Relaxed structures: Ge

In pure Ge, one Ge atom in 32 was replaced by B, Ga or Sn. All runs used one cell of 32 atoms, in which the atoms and the lattice relaxed.

B substituting for Ge in Ge (Fd-3m), 1 in 32, relaxed in r2SCAN (VASP):
{"group": "I-43m", "cell": {"a": 11.234}, "sites": [["B", "2a", 0, 0, 0], ["Ge", "6b", 0, 0, 0.5], ["Ge", "8c", 0.1099, 0.1099, 0.1099], ["Ge", "24g", 0.0014, 0.2455, 0.2455], ["Ge", "24g", 0.1253, 0.3729, 0.3729]]}

B substituting for Ge in Ge (Fd-3m), 1 in 32, relaxed in PBEsol (GPAW):
{"group": "I-43m", "cell": {"a": 11.25}, "sites": [["B", "2a", 0, 0, 0], ["Ge", "6b", 0, 0, 0.5], ["Ge", "8c", 0.1093, 0.1093, 0.1093], ["Ge", "24g", 0.0017, 0.2452, 0.2452], ["Ge", "24g", 0.1254, 0.3728, 0.3728]]}

B substituting for Ge in Ge (Fd-3m), 1 in 32, relaxed in LDA (CP2K):
{"group": "I-43m", "cell": {"a": 11.067}, "sites": [["B", "2a", 0, 0, 0], ["Ge", "6b", 0, 0, 0.5], ["Ge", "8c", 0.1097, 0.1097, 0.1097], ["Ge", "24g", 0.0015, 0.2454, 0.2454], ["Ge", "24g", 0.1254, 0.3729, 0.3729]]}

Ga substituting for Ge in Ge (Fd-3m), 1 in 32, relaxed in r2SCAN (VASP):
{"group": "I-43m", "cell": {"a": 11.353}, "sites": [["Ga", "2a", 0, 0, 0], ["Ge", "6b", 0, 0, 0.5], ["Ge", "8c", 0.1238, 0.1238, 0.1238], ["Ge", "24g", 0.0017, 0.2499, 0.2499], ["Ge", "24g", 0.1246, 0.1246, 0.6256]]}

Ga substituting for Ge in Ge (Fd-3m), 1 in 32, relaxed in PBEsol (GPAW):
{"group": "I-43m", "cell": {"a": 11.374}, "sites": [["Ga", "2a", 0, 0, 0], ["Ge", "6b", 0, 0, 0.5], ["Ge", "8c", 0.124, 0.124, 0.124], ["Ge", "24g", 0.0017, 0.25, 0.25], ["Ge", "24g", 0.1246, 0.1246, 0.6256]]}

Ga substituting for Ge in Ge (Fd-3m), 1 in 32, relaxed in LDA (CP2K):
{"group": "I-43m", "cell": {"a": 11.187}, "sites": [["Ga", "2a", 0, 0, 0], ["Ge", "6b", 0, 0, 0.5], ["Ge", "8c", 0.1238, 0.1238, 0.1238], ["Ge", "24g", 0.0018, 0.2499, 0.2499], ["Ge", "24g", 0.1246, 0.1246, 0.6256]]}

Sn substituting for Ge in Ge (Fd-3m), 1 in 32, relaxed in r2SCAN (VASP):
{"group": "I-43m", "cell": {"a": 11.406}, "sites": [["Ge", "6b", 0, 0, 0.5], ["Ge", "8c", 0.1315, 0.1315, 0.1315], ["Ge", "24g", 0.0004, 0.252, 0.252], ["Ge", "24g", 0.1238, 0.1238, 0.625], ["Sn", "2a", 0, 0, 0]]}

Sn substituting for Ge in Ge (Fd-3m), 1 in 32, relaxed in PBEsol (GPAW):
{"group": "I-43m", "cell": {"a": 11.429}, "sites": [["Ge", "6b", 0, 0, 0.5], ["Ge", "8c", 0.1313, 0.1313, 0.1313], ["Ge", "24g", 0.0003, 0.2519, 0.2519], ["Ge", "24g", 0.1239, 0.1239, 0.625], ["Sn", "2a", 0, 0, 0]]}

Sn substituting for Ge in Ge (Fd-3m), 1 in 32, relaxed in LDA (CP2K):
{"group": "I-43m", "cell": {"a": 11.237}, "sites": [["Ge", "6b", 0, 0, 0.5], ["Ge", "8c", 0.1313, 0.1313, 0.1313], ["Ge", "24g", 0.0003, 0.2519, 0.2519], ["Ge", "24g", 0.1239, 0.1239, 0.625], ["Sn", "2a", 0, 0, 0]]}
